Relaxed structures: ScBO3

Biaxial strain was applied to ScBO3 in the (0001) plane. Positive strain is tensile. The atoms and the rest of the lattice relaxed, so that the only stress is the imposed one.

ScBO3 (R-3c), relaxed in PBE (GPAW):
{"group": "R-3c", "cell": {"a": 4.791, "c": 15.448}, "sites": [["B", "6a", 0, 0, 0.25], ["O", "18e", 0, 0.2896, 0.75], ["Sc", "6b", 0, 0, 0]]}

ScBO3 (R-3c), +1.2% biaxial strain in the (0001) plane, relaxed in PBE (GPAW):
{"group": "R-3c", "cell": {"a": 4.848, "c": 15.26}, "sites": [["B", "6a", 0, 0, 0.25], ["O", "18e", 0, 0.2871, 0.75], ["Sc", "6b", 0, 0, 0]]}

ScBO3 (R-3c), +2.4% biaxial strain in the (0001) plane, relaxed in PBE (GPAW):
{"group": "R-3c", "cell": {"a": 4.906, "c": 15.08}, "sites": [["B", "6a", 0, 0, 0.25], ["O", "18e", 0, 0.2846, 0.75], ["Sc", "6b", 0, 0, 0]]}

ScBO3 (R-3c), +3.6% biaxial strain in the (0001) plane, relaxed in PBE (GPAW):
{"group": "R-3c", "cell": {"a": 4.963, "c": 14.909}, "sites": [["B", "6a", 0, 0, 0.25], ["O", "18e", 0, 0.2822, 0.75], ["Sc", "6b", 0, 0, 0]]}

ScBO3 (R-3c), +3.6% biaxial strain in the (0001) plane, other dimensions held, relaxed in PBE (GPAW):
{"group": "R-3c", "cell": {"a": 4.963, "c": 15.448}, "sites": [["B", "6a", 0, 0, 0.25], ["O", "18e", 0, 0.2828, 0.75], ["Sc", "6b", 0, 0, 0]]}
